Relaxed structures from a DFT study of Ru on Hf's site in HfO2 (P21/c)

They can include metastable forms and reference structures, such as a clean host or a free molecule. Learned potentials proposed many of the starting structures, and made any amorphous part.

A periodic cell (Hf23O48Ru, charge -2), relaxed in r2SCAN:
72
Lattice="5.9776 -5.1817 -5.2301 5.9776 5.1817 -5.2301 3.3847 0 10.4407" pbc="T T T"
O 8.449 0.843 -6.998
Hf 10.222 -0.211 -6.763
Hf 7.299 -2.861 -6.272
Hf 7.299 2.415 -6.3
O 9.021 -1.736 -6.023
O 10.858 1.24 -5.331
O 6.205 3.962 -5.159
O 11.334 -1.261 -5.099
O 6.227 -1.217 -5.102
O 8.009 -3.451 -4.392
O 8.037 1.748 -4.408
Hf 9.696 -2.403 -4.144
Hf 9.791 2.8 -4.149
Hf 6.87 0.234 -3.705
Hf 11.979 0.21 -3.7
O 8.595 -0.841 -3.416
O 5.206 -3.833 -2.682
O 5.299 1.321 -2.737
O 10.401 1.333 -2.724
O 5.813 -1.332 -2.507
O 10.891 -1.335 -2.483
O 5.776 3.771 -2.453
O 2.507 0.848 -1.816
O 7.61 0.864 -1.797
O 12.7 0.859 -1.814
O 7.669 -4.233 -1.656
Hf 4.217 -0.227 -1.547
Hf 9.335 -0.213 -1.52
Hf 14.473 -0.179 -1.524
Hf 6.421 -2.796 -1.098
Hf 6.423 2.356 -1.073
O 3.084 -1.762 -0.839
O 8.157 -1.698 -0.792
O 8.149 3.446 -0.813
O 4.87 1.241 -0.119
O 9.976 1.261 -0.115
O 5.381 -1.252 0.099
O 10.475 -1.245 0.128
O 7.158 -3.424 0.848
O 7.186 1.722 0.818
O 12.28 1.73 0.811
Hf 8.905 -2.379 1.083
Hf 8.902 2.821 1.08
Hf 6.006 0.211 1.529
Hf 11.122 0.222 1.545
O 2.738 -0.896 1.777
O 7.744 -0.854 1.806
O 12.831 -0.869 1.811
Ru 0.973 0.129 1.826
O 7.726 4.319 1.798
O 9.587 -3.878 2.424
O 4.45 1.329 2.486
O 9.549 1.346 2.492
O 10.025 -1.354 2.738
O 5.003 -1.345 2.721
O 10.053 3.847 2.693
O 6.768 0.895 3.406
Hf 3.318 -0.228 3.647
Hf 8.475 -0.221 3.705
Hf 5.587 -2.803 4.143
Hf 5.588 2.379 4.139
O 7.252 -1.664 4.428
O 7.28 3.5 4.417
O 8.957 -3.747 4.898
O 4.04 1.266 5.087
O 9.119 1.28 5.097
O 4.477 -1.251 5.319
O 6.354 1.733 6.016
Hf 8.091 -2.432 6.294
Hf 8.088 2.875 6.288
Hf 5.179 0.22 6.709
O 6.884 -0.88 7.01

A periodic cell (Hf23O48Ru, atomic moments summing to 1.9 μB), relaxed in r2SCAN:
72
Lattice="5.9776 -5.1817 -5.2301 5.9776 5.1817 -5.2301 3.3847 0 10.4407" pbc="T T T"
O 8.477 0.862 -7.025
Hf 10.182 -0.239 -6.754
Hf 7.265 -2.846 -6.319
Hf 7.302 2.39 -6.311
O 8.999 -1.764 -6.006
O 10.837 1.245 -5.36
O 11.311 -1.284 -5.117
O 6.218 -1.241 -5.114
O 6.245 3.99 -5.102
O 7.962 -3.552 -4.389
O 8.042 1.712 -4.422
Hf 9.765 2.774 -4.16
Hf 9.731 -2.411 -4.136
Hf 6.862 0.213 -3.704
Hf 11.986 0.192 -3.718
O 8.572 -0.898 -3.424
O 10.405 1.312 -2.75
O 5.322 -3.894 -2.747
O 5.309 1.357 -2.728
O 10.893 -1.359 -2.514
O 5.786 -1.349 -2.505
O 5.849 3.862 -2.495
O 7.627 -4.325 -1.817
O 2.501 0.857 -1.81
O 7.614 0.852 -1.808
O 12.714 0.86 -1.842
Hf 4.211 -0.224 -1.537
Hf 9.333 -0.23 -1.538
Hf 14.462 -0.193 -1.538
Hf 6.422 -2.8 -1.1
Hf 6.452 2.36 -1.082
O 3.059 -1.739 -0.809
O 8.161 -1.747 -0.828
O 8.165 3.459 -0.814
O 4.868 1.234 -0.116
O 9.981 1.245 -0.129
O 5.369 -1.279 0.105
O 10.469 -1.264 0.106
O 7.186 -3.49 0.769
O 7.188 1.709 0.797
O 12.291 1.705 0.793
Hf 8.898 -2.387 1.067
Hf 8.905 2.804 1.082
Hf 6.011 0.206 1.51
Hf 11.116 0.207 1.523
Ru 0.974 0.15 1.707
O 2.606 -0.9 1.812
O 7.72 -0.889 1.795
O 12.83 -0.895 1.826
O 7.72 4.295 1.797
O 9.569 -3.866 2.44
O 4.433 1.307 2.487
O 9.554 1.327 2.485
O 4.911 -1.356 2.715
O 10.025 -1.352 2.722
O 10.041 3.84 2.714
O 6.754 0.873 3.394
Hf 3.402 -0.237 3.709
Hf 8.466 -0.223 3.693
Hf 5.582 -2.83 4.134
Hf 5.598 2.374 4.134
O 7.26 -1.697 4.413
O 7.308 3.478 4.416
O 9.001 -3.819 4.968
O 4.024 1.247 5.084
O 9.118 1.275 5.094
O 4.498 -1.263 5.334
O 6.343 1.726 6.013
Hf 8.059 -2.415 6.278
Hf 8.071 2.85 6.292
Hf 5.178 0.214 6.73
O 6.876 -0.883 7.018

A periodic cell (Hf23O48Ru, charge +2, atomic moments summing to 1.9 μB), relaxed in r2SCAN:
72
Lattice="5.9776 -5.1817 -5.2301 5.9776 5.1817 -5.2301 3.3847 0 10.4407" pbc="T T T"
O 8.505 0.89 -7.043
Hf 10.177 -0.244 -6.748
Hf 7.288 -2.795 -6.328
Hf 7.326 2.368 -6.324
O 9.003 -1.75 -5.999
O 10.827 1.282 -5.374
O 6.212 -1.259 -5.112
O 11.321 -1.255 -5.126
O 6.27 4.021 -5.048
O 7.993 -3.55 -4.4
O 8.049 1.726 -4.418
Hf 9.771 2.767 -4.181
Hf 9.793 -2.378 -4.122
Hf 6.87 0.215 -3.697
Hf 12.005 0.208 -3.72
O 8.573 -0.905 -3.424
O 5.366 -3.893 -2.783
O 10.431 1.317 -2.76
O 5.309 1.365 -2.716
O 10.913 -1.352 -2.517
O 5.759 -1.339 -2.501
O 5.841 3.91 -2.536
O 7.578 -4.315 -1.924
O 2.497 0.889 -1.797
O 7.622 0.866 -1.818
O 12.744 0.881 -1.834
Hf 14.442 -0.218 -1.555
Hf 4.209 -0.192 -1.52
Hf 9.339 -0.219 -1.543
Hf 6.432 -2.761 -1.088
Hf 6.465 2.375 -1.091
O 3.047 -1.707 -0.789
O 8.161 -1.734 -0.825
O 8.157 3.489 -0.834
O 4.868 1.261 -0.106
O 9.987 1.259 -0.141
O 5.368 -1.262 0.113
O 10.468 -1.258 0.099
O 7.208 -3.505 0.737
O 7.19 1.72 0.784
O 12.299 1.714 0.78
Hf 8.897 -2.37 1.076
Hf 8.913 2.801 1.075
Hf 6.013 0.222 1.513
Hf 11.121 0.212 1.505
Ru 0.897 0.228 1.558
O 7.706 -0.891 1.805
O 12.829 -0.891 1.83
O 2.451 -0.811 1.757
O 7.73 4.295 1.805
O 9.531 -3.835 2.518
O 4.412 1.321 2.499
O 9.561 1.328 2.479
O 4.812 -1.334 2.695
O 10.038 -1.33 2.717
O 10.037 3.844 2.738
O 6.739 0.865 3.405
Hf 3.378 -0.197 3.724
Hf 8.469 -0.204 3.684
Hf 5.569 -2.814 4.124
Hf 5.594 2.378 4.146
O 7.3 -1.732 4.407
O 7.34 3.452 4.425
O 4.005 1.253 5.109
O 9.134 1.283 5.099
O 9.162 -3.973 5.193
O 4.498 -1.248 5.334
O 6.318 1.734 6.035
Hf 8.009 -2.346 6.294
Hf 8.04 2.818 6.315
Hf 5.142 0.223 6.76
O 6.849 -0.857 7.03

A periodic cell (Hf23O48Ru, charge +4), relaxed in r2SCAN:
72
Lattice="5.9776 -5.1817 -5.2301 5.9776 5.1817 -5.2301 3.3847 0 10.4407" pbc="T T T"
O 8.537 0.904 -7.076
Hf 10.176 -0.273 -6.752
Hf 7.351 2.341 -6.347
O 9.003 -1.758 -5.991
O 10.834 1.279 -5.401
O 6.216 -1.252 -5.143
O 11.332 -1.259 -5.134
O 6.33 4.085 -4.96
O 7.958 -3.581 -4.392
O 8.065 1.715 -4.429
Hf 9.8 2.732 -4.2
Hf 9.847 -2.366 -4.124
Hf 6.878 0.2 -3.708
Hf 12.016 0.205 -3.742
O 8.571 -0.946 -3.43
O 5.422 -3.921 -2.849
O 10.437 1.297 -2.778
O 5.32 1.336 -2.72
O 5.753 -1.369 -2.526
O 10.941 -1.358 -2.529
O 5.83 3.893 -2.525
O 7.564 -4.358 -1.932
O 12.751 0.897 -1.861
O 2.5 0.901 -1.781
O 7.636 0.851 -1.829
Hf 9.358 -0.218 -1.559
Hf 14.43 -0.192 -1.585
Hf 4.215 -0.19 -1.528
Hf 6.437 -2.745 -1.093
Hf 6.476 2.361 -1.107
O 8.165 3.477 -0.853
O 8.174 -1.754 -0.846
O 3.033 -1.688 -0.771
O 9.996 1.258 -0.154
O 4.863 1.257 -0.105
O 5.381 -1.274 0.092
O 10.478 -1.261 0.079
O 7.221 -3.513 0.719
O 12.321 1.699 0.749
O 7.193 1.711 0.775
Hf 8.905 -2.372 1.06
Hf 8.915 2.783 1.071
Hf 6.005 0.216 1.499
Hf 11.128 0.208 1.48
Ru 0.924 0.251 1.526
O 7.698 -0.9 1.794
O 12.826 -0.91 1.828
O 2.42 -0.798 1.758
O 7.74 4.295 1.789
O 9.538 -3.831 2.494
O 4.39 1.309 2.493
O 9.577 1.321 2.464
O 4.793 -1.339 2.677
O 10.039 -1.321 2.687
O 10.037 3.851 2.773
O 6.748 0.892 3.379
Hf 3.403 -0.203 3.745
Hf 8.472 -0.184 3.663
Hf 5.561 -2.814 4.106
Hf 10.653 -2.762 4.063
Hf 5.608 2.39 4.146
O 7.281 -1.701 4.393
O 7.387 3.46 4.443
O 9.164 -3.94 5.141
O 4.032 1.254 5.104
O 9.15 1.303 5.091
O 4.498 -1.258 5.343
O 6.329 1.724 6.04
Hf 8.002 -2.336 6.254
Hf 8.041 2.789 6.332
Hf 5.138 0.211 6.763
O 6.838 -0.868 7.034

A periodic cell (Hf23O48Ru, charge -4), relaxed in r2SCAN:
72
Lattice="5.9776 -5.1817 -5.2301 5.9776 5.1817 -5.2301 3.3847 0 10.4407" pbc="T T T"
O 8.459 0.827 -7.021
Hf 10.247 -0.217 -6.765
Hf 7.316 -2.871 -6.309
Hf 7.304 2.414 -6.303
O 9.032 -1.736 -6.075
O 10.811 1.27 -5.331
O 6.153 3.837 -5.249
O 11.324 -1.271 -5.138
O 6.246 -1.242 -5.142
O 8.034 -3.375 -4.444
O 8.021 1.772 -4.387
Hf 9.746 -2.371 -4.165
Hf 12.143 0.282 -3.824
Hf 6.875 0.206 -3.716
O 8.617 -0.818 -3.46
Ru 7.034 -4.756 -3.238
O 5.322 1.348 -2.751
O 5.175 -3.804 -2.68
O 10.387 1.34 -2.733
O 5.83 -1.338 -2.551
O 10.901 -1.34 -2.524
O 5.817 3.841 -2.487
O 2.526 0.836 -1.84
O 7.584 0.779 -1.773
O 12.689 0.793 -1.801
Hf 4.254 -0.253 -1.565
Hf 9.369 -0.226 -1.559
Hf 14.466 -0.226 -1.519
Hf 6.482 -2.962 -1.115
Hf 6.455 2.375 -1.102
O 8.217 -1.862 -0.875
O 3.075 -1.754 -0.852
O 8.263 3.297 -0.917
O 7.379 -4.666 -0.398
O 9.999 1.234 -0.137
O 4.875 1.252 -0.145
O 5.359 -1.222 0.051
O 10.473 -1.241 0.102
O 12.309 1.717 0.77
O 7.154 1.781 0.808
Hf 8.946 2.799 1.037
Hf 8.857 -2.38 1.098
Hf 3.813 -2.322 1.102
O 6.967 -3.026 1.235
Hf 5.979 0.211 1.512
Hf 11.149 0.226 1.506
O 2.698 -0.783 1.71
O 7.834 -0.674 1.702
O 12.846 -0.876 1.788
O 7.78 4.275 1.815
O 9.575 -3.889 2.416
O 4.421 1.355 2.478
O 9.582 1.363 2.474
O 10.018 -1.37 2.705
O 4.972 -1.313 2.687
O 10.092 3.853 2.686
O 6.755 0.887 3.394
Hf 2.971 -0.059 3.618
Hf 8.476 -0.207 3.659
Hf 5.57 -2.785 4.061
Hf 5.548 2.364 4.122
O 7.292 -1.698 4.341
O 7.228 3.481 4.417
O 9 -3.805 4.915
O 9.117 1.223 5.082
O 4.025 1.272 5.091
O 4.555 -1.317 5.374
O 6.355 1.71 6.001
Hf 8.112 -2.431 6.259
Hf 8.086 2.86 6.265
Hf 5.168 0.189 6.68
O 6.913 -0.882 6.973

A periodic cell (Hf23O48Ru, charge -3, atomic moments summing to 1 μB), relaxed in r2SCAN:
72
Lattice="5.9776 -5.1817 -5.2301 5.9776 5.1817 -5.2301 3.3847 0 10.4407" pbc="T T T"
O 8.463 0.831 -7.009
Hf 10.248 -0.212 -6.761
Hf 7.31 -2.865 -6.292
Hf 7.293 2.418 -6.307
O 9.033 -1.74 -6.063
O 10.798 1.262 -5.297
O 6.151 3.84 -5.27
O 11.325 -1.271 -5.125
O 6.241 -1.247 -5.126
O 8.029 -3.393 -4.427
O 8.009 1.783 -4.375
Hf 9.732 -2.38 -4.161
Hf 9.77 2.841 -4.13
Hf 12.044 0.251 -3.779
Hf 6.87 0.21 -3.711
O 8.617 -0.817 -3.455
Ru 7.074 -4.781 -3.163
O 5.311 1.339 -2.749
O 10.389 1.335 -2.722
O 5.215 -3.801 -2.645
O 5.82 -1.33 -2.533
O 10.907 -1.327 -2.522
O 5.801 3.811 -2.478
O 2.517 0.84 -1.833
O 7.577 0.778 -1.766
O 12.685 0.818 -1.811
Hf 4.235 -0.24 -1.56
Hf 9.357 -0.217 -1.547
Hf 14.472 -0.209 -1.538
Hf 6.443 -2.841 -1.057
Hf 6.443 2.364 -1.1
O 7.326 -4.647 -0.873
O 8.221 -1.829 -0.872
O 8.259 3.278 -0.914
O 3.075 -1.753 -0.841
O 4.872 1.24 -0.134
O 9.998 1.243 -0.12
O 5.376 -1.244 0.069
O 10.481 -1.235 0.106
O 12.297 1.736 0.794
O 7.152 1.781 0.828
Hf 8.927 2.807 1.043
O 7.056 -3.185 1.066
Hf 8.901 -2.372 1.091
Hf 5.99 0.217 1.525
Hf 11.146 0.228 1.528
O 2.74 -0.774 1.738
O 7.8 -0.739 1.728
O 7.773 4.349 1.741
O 12.853 -0.863 1.787
O 9.585 -3.872 2.428
O 4.436 1.35 2.494
O 9.566 1.357 2.482
O 10.028 -1.357 2.716
O 4.992 -1.338 2.696
O 10.077 3.849 2.661
O 6.756 0.879 3.405
Hf 3.151 -0.153 3.645
Hf 8.475 -0.213 3.676
Hf 5.577 -2.796 4.1
Hf 5.563 2.375 4.125
O 7.288 -1.701 4.368
O 7.235 3.492 4.391
O 8.993 -3.81 4.93
O 9.119 1.223 5.087
O 4.011 1.281 5.093
O 4.501 -1.255 5.321
O 6.349 1.727 6.001
Hf 8.111 -2.435 6.278
Hf 8.092 2.868 6.264
Hf 5.172 0.205 6.691
O 6.901 -0.879 6.981

A periodic cell (Hf23O48Ru, charge -1, atomic moments summing to 1 μB), relaxed in r2SCAN:
72
Lattice="5.9776 -5.1817 -5.2301 5.9776 5.1817 -5.2301 3.3847 0 10.4407" pbc="T T T"
O 8.462 0.861 -7.005
Hf 10.203 -0.213 -6.75
Hf 7.294 -2.849 -6.282
Hf 7.298 2.405 -6.302
O 9.015 -1.737 -6.019
O 10.847 1.254 -5.337
O 11.327 -1.262 -5.107
O 6.221 -1.224 -5.1
O 6.219 3.967 -5.13
O 8.015 -3.476 -4.408
O 8.036 1.744 -4.407
Hf 9.705 -2.404 -4.141
Hf 9.768 2.809 -4.143
Hf 6.869 0.231 -3.7
Hf 11.979 0.207 -3.704
O 8.591 -0.85 -3.419
O 5.259 -3.858 -2.701
O 5.305 1.341 -2.728
O 10.407 1.337 -2.732
O 5.803 -1.338 -2.497
O 10.895 -1.333 -2.49
O 5.799 3.823 -2.478
O 7.646 -4.283 -1.791
O 2.51 0.859 -1.813
O 7.612 0.867 -1.796
O 12.713 0.873 -1.824
Hf 4.221 -0.221 -1.533
Hf 9.334 -0.214 -1.526
Hf 14.468 -0.183 -1.525
Hf 6.431 -2.805 -1.097
Hf 6.44 2.374 -1.076
O 3.067 -1.738 -0.812
O 8.163 -1.723 -0.808
O 8.161 3.47 -0.806
O 4.878 1.247 -0.116
O 9.981 1.261 -0.119
O 5.374 -1.259 0.113
O 10.471 -1.248 0.124
O 7.184 -3.465 0.797
O 7.191 1.724 0.808
O 12.286 1.725 0.809
Hf 8.905 -2.377 1.083
Hf 8.905 2.822 1.086
Hf 6.013 0.221 1.522
Hf 11.12 0.221 1.54
Ru 0.935 0.144 1.722
O 2.666 -0.872 1.814
O 7.729 -0.871 1.805
O 12.828 -0.874 1.82
O 7.722 4.312 1.806
O 9.577 -3.865 2.447
O 4.451 1.331 2.493
O 9.549 1.342 2.492
O 4.947 -1.336 2.73
O 10.025 -1.345 2.736
O 10.047 3.85 2.71
O 6.763 0.889 3.406
Hf 3.383 -0.219 3.693
Hf 8.473 -0.217 3.705
Hf 5.587 -2.81 4.146
Hf 5.594 2.386 4.138
O 7.265 -1.682 4.425
O 7.292 3.494 4.422
O 9.001 -3.803 4.975
O 4.026 1.265 5.09
O 9.119 1.28 5.1
O 4.495 -1.249 5.336
O 6.343 1.734 6.018
Hf 8.076 -2.414 6.297
Hf 8.074 2.863 6.298
Hf 5.18 0.223 6.73
O 6.881 -0.876 7.022

A periodic cell (Hf23O48Ru, charge +1, atomic moments summing to 2.9 μB), relaxed in r2SCAN:
72
Lattice="5.9776 -5.1817 -5.2301 5.9776 5.1817 -5.2301 3.3847 0 10.4407" pbc="T T T"
O 8.486 0.874 -7.026
Hf 10.161 -0.256 -6.741
Hf 7.247 -2.835 -6.34
Hf 7.317 2.381 -6.317
O 8.987 -1.77 -5.99
O 10.83 1.253 -5.377
O 11.304 -1.286 -5.121
O 6.215 -1.226 -5.121
O 6.254 4.08 -5.031
O 7.93 -3.6 -4.379
O 8.043 1.727 -4.412
Hf 9.787 2.749 -4.173
Hf 9.745 -2.412 -4.131
Hf 6.865 0.213 -3.701
Hf 11.993 0.187 -3.725
O 8.568 -0.91 -3.428
O 5.378 -3.919 -2.791
O 10.405 1.298 -2.761
O 5.311 1.361 -2.72
O 5.778 -1.355 -2.51
O 10.899 -1.371 -2.523
O 5.864 3.875 -2.493
O 12.707 0.86 -1.851
O 7.627 -4.354 -1.822
O 7.615 0.84 -1.805
O 2.497 0.866 -1.803
Hf 4.207 -0.218 -1.537
Hf 9.34 -0.232 -1.544
Hf 14.452 -0.172 -1.543
Hf 6.426 -2.785 -1.103
Hf 6.463 2.349 -1.073
O 8.169 -1.764 -0.842
O 3.054 -1.726 -0.792
O 8.17 3.457 -0.818
O 4.865 1.232 -0.107
O 9.983 1.244 -0.133
O 5.378 -1.285 0.101
O 10.471 -1.264 0.099
O 7.186 -3.495 0.754
O 7.188 1.708 0.797
O 12.298 1.7 0.789
Hf 8.896 -2.386 1.062
Hf 8.906 2.8 1.091
Hf 6.008 0.204 1.51
Hf 11.114 0.205 1.512
Ru 0.984 0.121 1.72
O 2.575 -0.886 1.808
O 7.716 -0.892 1.794
O 12.831 -0.902 1.841
O 7.724 4.298 1.795
O 9.567 -3.862 2.431
O 4.41 1.293 2.488
O 9.563 1.324 2.482
O 4.884 -1.363 2.707
O 10.024 -1.349 2.715
O 10.034 3.842 2.743
O 6.749 0.879 3.388
Hf 3.427 -0.24 3.742
Hf 8.463 -0.213 3.688
Hf 5.582 -2.834 4.135
Hf 5.606 2.38 4.135
O 7.244 -1.677 4.415
O 7.335 3.474 4.424
O 8.98 -3.782 4.934
O 4.036 1.245 5.086
O 9.126 1.3 5.094
O 4.498 -1.267 5.347
O 6.343 1.729 6.018
Hf 8.054 -2.401 6.261
Hf 8.057 2.833 6.299
Hf 5.178 0.213 6.741
O 6.869 -0.881 7.027

A periodic cell (Hf23O48Ru, charge +3, atomic moments summing to 0.9 μB), relaxed in r2SCAN:
72
Lattice="5.9776 -5.1817 -5.2301 5.9776 5.1817 -5.2301 3.3847 0 10.4407" pbc="T T T"
O 8.524 0.903 -7.058
Hf 10.174 -0.263 -6.745
Hf 7.278 -2.762 -6.362
Hf 7.345 2.347 -6.324
O 9.006 -1.753 -5.98
O 10.833 1.281 -5.387
O 6.215 -1.26 -5.12
O 11.335 -1.257 -5.124
O 6.304 4.046 -4.98
O 7.972 -3.566 -4.392
O 8.067 1.708 -4.418
Hf 9.793 2.733 -4.189
Hf 9.846 -2.358 -4.112
Hf 6.875 0.206 -3.695
Hf 12.017 0.208 -3.726
O 8.569 -0.942 -3.416
O 5.394 -3.909 -2.811
O 10.438 1.299 -2.764
O 5.316 1.349 -2.708
O 5.754 -1.354 -2.504
O 10.936 -1.354 -2.516
O 5.827 3.902 -2.516
O 7.561 -4.355 -1.932
O 2.49 0.892 -1.768
O 7.63 0.853 -1.818
O 12.75 0.891 -1.846
Hf 14.429 -0.21 -1.566
Hf 4.209 -0.192 -1.514
Hf 9.35 -0.225 -1.544
Hf 6.431 -2.748 -1.082
Hf 6.474 2.365 -1.094
O 8.171 -1.758 -0.838
O 3.046 -1.699 -0.764
O 8.165 3.483 -0.841
O 4.861 1.259 -0.094
O 9.991 1.259 -0.144
O 5.38 -1.268 0.11
O 10.47 -1.259 0.096
O 7.216 -3.514 0.723
O 7.189 1.719 0.784
O 12.312 1.703 0.764
Hf 8.897 -2.37 1.072
Hf 8.913 2.79 1.083
Hf 6.012 0.223 1.516
Hf 11.124 0.213 1.498
Ru 0.916 0.263 1.526
O 7.7 -0.895 1.805
O 12.821 -0.904 1.843
O 2.41 -0.811 1.751
O 7.739 4.294 1.805
O 9.531 -3.827 2.514
O 4.394 1.317 2.504
O 9.568 1.326 2.477
O 4.787 -1.337 2.69
O 10.037 -1.319 2.707
O 10.036 3.85 2.778
O 6.736 0.872 3.404
Hf 8.466 -0.19 3.682
Hf 3.4 -0.202 3.752
Hf 5.566 -2.818 4.122
Hf 5.603 2.381 4.159
O 7.293 -1.719 4.407
O 7.363 3.457 4.449
O 4.015 1.249 5.116
O 9.145 1.294 5.104
O 9.169 -3.956 5.167
O 4.498 -1.255 5.352
O 6.318 1.73 6.049
Hf 7.995 -2.334 6.279
Hf 8.032 2.802 6.339
Hf 5.139 0.22 6.774
O 6.84 -0.862 7.045

A periodic cell (Hf23O48Ru, charge -3, atomic moments summing to 1 μB), relaxed in r2SCAN:
72
Lattice="5.9776 -5.1817 -5.2301 5.9776 5.1817 -5.2301 3.3847 0 10.4407" pbc="T T T"
O 8.386 0.8 -7.019
Hf 10.203 -0.216 -6.766
Hf 7.338 -2.833 -6.327
Hf 7.288 2.402 -6.325
O 9.023 -1.697 -6.053
O 10.878 1.213 -5.289
O 6.147 3.812 -5.289
O 6.265 -1.243 -5.156
O 11.37 -1.263 -5.108
O 8.228 -3.499 -4.581
O 8.045 1.727 -4.449
Hf 9.797 -2.356 -4.18
Hf 9.764 2.829 -4.162
Hf 6.867 0.218 -3.74
Hf 11.999 0.241 -3.716
Ru 6.663 -4.177 -3.547
O 8.607 -0.86 -3.448
O 5.317 1.33 -2.785
O 10.42 1.35 -2.725
O 4.906 -3.696 -2.512
O 10.905 -1.315 -2.512
O 5.809 -1.236 -2.513
O 5.663 3.78 -2.457
O 2.533 0.891 -1.896
O 7.632 0.89 -1.845
O 12.754 0.887 -1.843
O 7.619 -4.311 -1.708
Hf 4.224 -0.216 -1.568
Hf 9.333 -0.208 -1.552
Hf 6.414 -2.808 -1.159
Hf 6.43 2.39 -1.142
O 3.063 -1.741 -0.854
O 8.157 -1.7 -0.84
O 8.162 3.442 -0.831
O 4.906 1.261 -0.17
O 9.98 1.264 -0.143
O 5.359 -1.243 0.078
O 10.466 -1.241 0.087
O 7.193 -3.436 0.807
O 7.193 1.727 0.782
O 12.291 1.726 0.768
Hf 8.911 -2.38 1.041
Hf 8.912 2.818 1.035
Hf 6.018 0.212 1.492
Hf 11.128 0.229 1.509
O 2.747 -0.912 1.821
O 12.811 -0.856 1.761
O 7.754 -0.847 1.755
O 7.738 4.308 1.78
O 9.574 -3.866 2.432
O 4.472 1.351 2.458
O 9.527 1.357 2.46
O 10.082 3.855 2.633
O 10.033 -1.354 2.684
O 5.057 -1.332 2.707
O 6.777 0.886 3.384
Hf 3.311 -0.237 3.592
Hf 8.492 -0.224 3.668
Hf 8.512 4.941 3.676
Hf 5.603 -2.795 4.116
Hf 5.584 2.374 4.112
O 7.312 -1.702 4.384
O 7.217 3.527 4.389
O 9.083 -3.873 4.991
O 9.107 1.222 5.078
O 4.023 1.274 5.069
O 4.499 -1.25 5.279
O 6.35 1.735 5.977
Hf 8.105 -2.409 6.289
Hf 8.088 2.881 6.278
Hf 5.176 0.223 6.678
O 6.885 -0.858 6.982

A periodic cell (Hf23O48Ru, charge -3, atomic moments summing to 1 μB), relaxed in r2SCAN:
72
Lattice="5.9776 -5.1817 -5.2301 5.9776 5.1817 -5.2301 3.3847 0 10.4407" pbc="T T T"
O 8.42 0.775 -7.001
Hf 10.268 -0.204 -6.789
Hf 7.311 2.335 -6.337
Hf 7.371 -2.891 -6.215
O 9.062 -1.704 -6.022
O 10.855 1.233 -5.268
O 6.152 3.723 -5.197
O 6.228 -1.279 -5.105
O 11.407 -1.239 -5.094
O 8.039 1.751 -4.411
O 8.071 -3.251 -4.286
Hf 9.776 2.822 -4.152
Hf 4.679 -2.434 -4.083
Hf 9.806 -2.316 -4.149
Hf 6.88 0.198 -3.732
Hf 12.003 0.239 -3.677
O 8.656 -0.784 -3.437
O 5.329 1.261 -2.775
O 10.412 1.355 -2.702
O 5.071 -3.712 -2.552
O 5.849 -1.316 -2.513
O 10.918 -1.314 -2.488
O 5.639 3.695 -2.434
O 2.651 0.974 -1.947
O 7.612 0.852 -1.805
O 12.723 0.862 -1.795
O 7.593 -4.314 -1.608
Hf 4.232 -0.23 -1.561
Hf 9.327 -0.216 -1.522
Hf 14.509 -0.22 -1.513
Hf 6.416 -2.846 -1.108
Hf 6.43 2.364 -1.112
O 3.085 -1.787 -0.873
O 8.182 3.41 -0.868
O 8.17 -1.722 -0.815
O 9.965 1.245 -0.119
O 4.877 1.259 -0.134
O 10.475 -1.26 0.115
O 5.366 -1.247 0.095
Ru 1.132 0.217 0.669
O 7.182 1.734 0.813
O 12.238 1.743 0.828
O 7.156 -3.399 0.879
Hf 8.912 -2.395 1.081
Hf 8.911 2.816 1.056
Hf 6.006 0.21 1.516
Hf 11.114 0.198 1.531
O 2.716 -0.772 1.668
O 7.738 -0.857 1.777
O 12.815 -0.87 1.771
O 7.761 4.326 1.792
O 9.587 -3.902 2.459
O 9.534 1.336 2.474
O 4.471 1.361 2.481
O 10.011 -1.384 2.717
O 4.95 -1.341 2.7
O 10.097 3.828 2.682
O 6.766 0.859 3.397
Hf 3.243 -0.174 3.599
Hf 8.478 -0.268 3.695
Hf 5.57 -2.799 4.141
Hf 5.592 2.361 4.123
O 7.268 -1.712 4.411
O 7.253 3.484 4.409
O 8.919 -3.847 5.05
O 9.128 1.186 5.077
O 4.017 1.261 5.087
O 4.483 -1.255 5.31
O 6.344 1.693 5.966
Hf 8.037 2.811 6.328
Hf 5.162 0.209 6.709
O 6.878 -0.886 7.004

A periodic cell (Hf23O48Ru, charge -4), relaxed in r2SCAN:
72
Lattice="5.9776 -5.1817 -5.2301 5.9776 5.1817 -5.2301 3.3847 0 10.4407" pbc="T T T"
O 8.402 0.832 -7.027
Hf 10.189 -0.223 -6.741
Hf 7.273 2.397 -6.307
Hf 7.326 -2.892 -6.146
O 8.944 -1.638 -5.937
O 10.88 1.206 -5.304
O 6.135 3.82 -5.263
O 11.334 -1.288 -5.053
O 6.209 -1.183 -5.146
O 8.059 1.671 -4.474
Hf 4.713 -2.398 -4.112
Hf 9.745 -2.387 -4.147
Hf 9.765 2.804 -4.149
Ru 6.778 -3.955 -3.658
Hf 6.846 0.225 -3.721
Hf 11.99 0.229 -3.706
O 8.575 -0.883 -3.391
O 5.312 1.324 -2.785
O 10.424 1.338 -2.726
O 4.976 -3.775 -2.552
O 10.883 -1.324 -2.466
O 5.76 -1.204 -2.462
O 5.612 3.741 -2.398
O 2.524 0.94 -1.95
O 7.656 0.937 -1.856
O 7.716 -4.199 -1.828
O 12.747 0.902 -1.846
Hf 4.173 -0.188 -1.523
Hf 9.321 -0.218 -1.527
Hf 14.474 -0.243 -1.534
Hf 6.422 -2.806 -1.202
Hf 6.441 2.388 -1.119
O 3.028 -1.718 -0.815
O 8.122 -1.652 -0.78
O 8.102 3.531 -0.734
O 4.98 1.26 -0.172
O 9.968 1.266 -0.135
O 5.326 -1.25 0.117
O 10.447 -1.251 0.12
O 2.526 1.348 0.507
O 7.213 -3.504 0.765
O 7.237 1.686 0.791
O 12.271 1.712 0.788
Hf 8.906 -2.397 1.08
Hf 8.911 2.824 1.068
Hf 6.027 0.207 1.498
Hf 11.112 0.213 1.537
O 7.72 -0.9 1.803
O 12.777 -0.892 1.808
O 7.695 4.26 1.842
O 2.668 -1.074 1.932
O 9.533 -3.902 2.448
O 4.489 1.324 2.47
O 9.523 1.344 2.478
O 10.014 -1.366 2.715
O 5.045 -1.328 2.73
O 10.065 3.848 2.654
O 6.792 0.904 3.382
Hf 3.308 -0.25 3.598
Hf 8.491 -0.239 3.691
Hf 5.6 -2.799 4.141
Hf 5.584 2.365 4.125
O 7.274 -1.681 4.427
O 7.188 3.552 4.435
O 8.987 -3.871 5.016
O 4.026 1.28 5.086
O 9.097 1.251 5.085
O 4.481 -1.257 5.296
O 6.362 1.715 5.965
Hf 8.079 2.883 6.303
Hf 5.165 0.24 6.696
O 6.849 -0.869 7.028
